Relaxed structures: ZnGeO3

In ZnGeO3, one Zn atom in 8 was replaced by Cr, Pd or Pb. All runs used one cell of 40 atoms, in which the atoms and the lattice relaxed.

Cr substituting for Zn in ZnGeO3 (R-3), 1 in 8, spin-polarized, relaxed in r2SCAN:
{"group": "R3", "cell": {"a": 9.95, "c": 13.9}, "sites": [["Cr", "3a", 0, 0, 0.8563], ["Ge", "3a", 0, 0, 0.3431], ["Ge", "3a", 0, 0, 0.6524], ["Ge", "9b", 0.0001, 0.4998, 0.6571], ["Ge", "9b", 0.1671, 0.3343, 0.6774], ["O", "9b", 0.0068, 0.3194, 0.0769], ["O", "9b", 0.0078, 0.8186, 0.0775], ["O", "9b", 0.0129, 0.8547, 0.7425], ["O", "9b", 0.0217, 0.1749, 0.5898], ["O", "9b", 0.0219, 0.6743, 0.5912], ["O", "9b", 0.1538, 0.4798, 0.5923], ["O", "9b", 0.1595, 0.0145, 0.2574], ["O", "9b", 0.1739, 0.1517, 0.4096], ["Zn", "3a", 0, 0, 0.1315], ["Zn", "9b", 0.0018, 0.5014, 0.8678], ["Zn", "9b", 0.003, 0.5017, 0.1326]]}

Cr substituting for Zn in ZnGeO3 (R-3), 1 in 8, spin-polarized, relaxed in PBEsol:
{"group": "R3", "cell": {"a": 9.992, "c": 13.844}, "sites": [["Cr", "3a", 0, 0, 0.8541], ["Ge", "3a", 0, 0, 0.3432], ["Ge", "3a", 0, 0, 0.6514], ["Ge", "9b", 0.0007, 0.5006, 0.6564], ["Ge", "9b", 0.167, 0.8322, 0.6781], ["O", "9b", 0.0072, 0.3193, 0.0766], ["O", "9b", 0.0084, 0.8186, 0.0788], ["O", "9b", 0.0121, 0.8563, 0.7454], ["O", "9b", 0.0214, 0.6758, 0.5913], ["O", "9b", 0.0226, 0.1766, 0.5895], ["O", "9b", 0.1591, 0.485, 0.5908], ["O", "9b", 0.1598, 0.0149, 0.2563], ["O", "9b", 0.1745, 0.1516, 0.4105], ["Zn", "3a", 0, 0, 0.1307], ["Zn", "9b", 0.0022, 0.5015, 0.8681], ["Zn", "9b", 0.0043, 0.502, 0.1317]]}

Cr substituting for Zn in ZnGeO3 (R-3), 1 in 8, spin-polarized, relaxed in r2SCAN+rVV10:
{"group": "R3", "cell": {"a": 9.93, "c": 13.833}, "sites": [["Cr", "3a", 0, 0, 0.8564], ["Ge", "3a", 0, 0, 0.3434], ["Ge", "3a", 0, 0, 0.6521], ["Ge", "9b", 0, 0.4998, 0.6569], ["Ge", "9b", 0.1671, 0.3343, 0.6776], ["O", "9b", 0.0068, 0.3195, 0.0772], ["O", "9b", 0.0079, 0.8186, 0.0778], ["O", "9b", 0.0127, 0.8546, 0.7427], ["O", "9b", 0.0217, 0.175, 0.5895], ["O", "9b", 0.022, 0.6744, 0.5908], ["O", "9b", 0.1538, 0.4797, 0.592], ["O", "9b", 0.1594, 0.0144, 0.2571], ["O", "9b", 0.174, 0.1517, 0.4099], ["Zn", "3a", 0, 0, 0.1319], ["Zn", "9b", 0.0017, 0.5014, 0.8676], ["Zn", "9b", 0.0029, 0.5017, 0.1329]]}

Pd substituting for Zn in ZnGeO3 (R-3), 1 in 8, spin-polarized, relaxed in r2SCAN:
{"group": "R3", "cell": {"a": 9.957, "c": 13.984}, "sites": [["Ge", "3a", 0, 0, 0.3433], ["Ge", "3a", 0, 0, 0.6508], ["Ge", "9b", 0.1668, 0.3343, 0.6771], ["Ge", "9b", 0.1669, 0.3344, 0.9918], ["O", "9b", 0.0059, 0.3195, 0.0781], ["O", "9b", 0.0077, 0.8189, 0.077], ["O", "9b", 0.0097, 0.8502, 0.7377], ["O", "9b", 0.0217, 0.1745, 0.5887], ["O", "9b", 0.0227, 0.6732, 0.5908], ["O", "9b", 0.1464, 0.4724, 0.5938], ["O", "9b", 0.1586, 0.0138, 0.2585], ["O", "9b", 0.1739, 0.1516, 0.4098], ["Pd", "3a", 0, 0, 0.8562], ["Zn", "3a", 0, 0, 0.1316], ["Zn", "9b", 0.0021, 0.5018, 0.869], ["Zn", "9b", 0.003, 0.5016, 0.1337]]}

Pd substituting for Zn in ZnGeO3 (R-3), 1 in 8, spin-polarized, relaxed in PBEsol:
{"group": "R3", "cell": {"a": 9.986, "c": 13.953}, "sites": [["Ge", "3a", 0, 0, 0.3435], ["Ge", "3a", 0, 0, 0.6507], ["Ge", "9b", 0.1668, 0.3345, 0.6774], ["Ge", "9b", 0.167, 0.3343, 0.9915], ["O", "9b", 0.0065, 0.3198, 0.0787], ["O", "9b", 0.0082, 0.8192, 0.0778], ["O", "9b", 0.0093, 0.8504, 0.7385], ["O", "9b", 0.0217, 0.1751, 0.5881], ["O", "9b", 0.0228, 0.6738, 0.5903], ["O", "9b", 0.1474, 0.4732, 0.593], ["O", "9b", 0.1583, 0.0137, 0.2577], ["O", "9b", 0.1743, 0.152, 0.4104], ["Pd", "3a", 0, 0, 0.856], ["Zn", "3a", 0, 0, 0.1309], ["Zn", "9b", 0.0022, 0.5019, 0.8695], ["Zn", "9b", 0.0028, 0.5014, 0.1334]]}

Pd substituting for Zn in ZnGeO3 (R-3), 1 in 8, spin-polarized, relaxed in r2SCAN+rVV10:
{"group": "R3", "cell": {"a": 9.937, "c": 13.915}, "sites": [["Ge", "3a", 0, 0, 0.3436], ["Ge", "3a", 0, 0, 0.6506], ["Ge", "9b", 0.1668, 0.3343, 0.6774], ["Ge", "9b", 0.167, 0.3344, 0.9915], ["O", "9b", 0.006, 0.3195, 0.0784], ["O", "9b", 0.0078, 0.8191, 0.0772], ["O", "9b", 0.0095, 0.8501, 0.7379], ["O", "9b", 0.0217, 0.1745, 0.5884], ["O", "9b", 0.0228, 0.6732, 0.5905], ["O", "9b", 0.1463, 0.4723, 0.5935], ["O", "9b", 0.1585, 0.0137, 0.2582], ["O", "9b", 0.174, 0.1516, 0.4101], ["Pd", "3a", 0, 0, 0.8563], ["Zn", "3a", 0, 0, 0.132], ["Zn", "9b", 0.002, 0.5018, 0.8687], ["Zn", "9b", 0.0029, 0.5015, 0.134]]}

Pb substituting for Zn in ZnGeO3 (R-3), 1 in 8, relaxed in r2SCAN:
{"group": "R3", "cell": {"a": 10.037, "c": 14.198}, "sites": [["Ge", "3a", 0, 0, 0.3427], ["Ge", "3a", 0, 0, 0.649], ["Ge", "9b", 0.0021, 0.5, 0.3429], ["Ge", "9b", 0.1675, 0.3378, 0.9943], ["O", "9b", 0.0058, 0.3192, 0.0806], ["O", "9b", 0.0063, 0.8214, 0.0723], ["O", "9b", 0.0067, 0.8456, 0.7321], ["O", "9b", 0.0209, 0.1711, 0.5874], ["O", "9b", 0.0245, 0.6703, 0.5893], ["O", "9b", 0.1254, 0.4521, 0.5942], ["O", "9b", 0.1555, 0.0114, 0.2605], ["O", "9b", 0.1735, 0.1502, 0.4095], ["Pb", "3a", 0, 0, 0.8701], ["Zn", "3a", 0, 0, 0.1337], ["Zn", "9b", 0.0014, 0.501, 0.8735], ["Zn", "9b", 0.0077, 0.5037, 0.1315]]}

Pb substituting for Zn in ZnGeO3 (R-3), 1 in 8, relaxed in PBEsol:
{"group": "R3", "cell": {"a": 10.067, "c": 14.167}, "sites": [["Ge", "3a", 0, 0, 0.3429], ["Ge", "3a", 0, 0, 0.6489], ["Ge", "9b", 0.002, 0.5, 0.343], ["Ge", "9b", 0.1675, 0.3377, 0.9942], ["O", "9b", 0.0064, 0.8458, 0.733], ["O", "9b", 0.0064, 0.3192, 0.0811], ["O", "9b", 0.0066, 0.8217, 0.073], ["O", "9b", 0.0209, 0.1716, 0.5871], ["O", "9b", 0.0245, 0.6709, 0.5889], ["O", "9b", 0.1256, 0.4519, 0.593], ["O", "9b", 0.1552, 0.0112, 0.2599], ["O", "9b", 0.1737, 0.1504, 0.4103], ["Pb", "3a", 0, 0, 0.87], ["Zn", "3a", 0, 0, 0.1332], ["Zn", "9b", 0.0014, 0.5012, 0.874], ["Zn", "9b", 0.0077, 0.5034, 0.1307]]}

Pb substituting for Zn in ZnGeO3 (R-3), 1 in 8, relaxed in r2SCAN+rVV10:
{"group": "R3", "cell": {"a": 10.021, "c": 14.094}, "sites": [["Ge", "3a", 0, 0, 0.3434], ["Ge", "3a", 0, 0, 0.6497], ["Ge", "9b", 0.0023, 0.4997, 0.3432], ["Ge", "9b", 0.1679, 0.3381, 0.9936], ["O", "9b", 0.0063, 0.8219, 0.072], ["O", "9b", 0.0066, 0.3192, 0.0809], ["O", "9b", 0.0072, 0.846, 0.7333], ["O", "9b", 0.0207, 0.1707, 0.5877], ["O", "9b", 0.0243, 0.6706, 0.5887], ["O", "9b", 0.1238, 0.4503, 0.5928], ["O", "9b", 0.155, 0.0112, 0.2601], ["O", "9b", 0.1737, 0.1505, 0.41], ["Pb", "3a", 0, 0, 0.8719], ["Zn", "3a", 0, 0, 0.1347], ["Zn", "9b", 0.001, 0.5004, 0.8724], ["Zn", "9b", 0.007, 0.5033, 0.132]]}
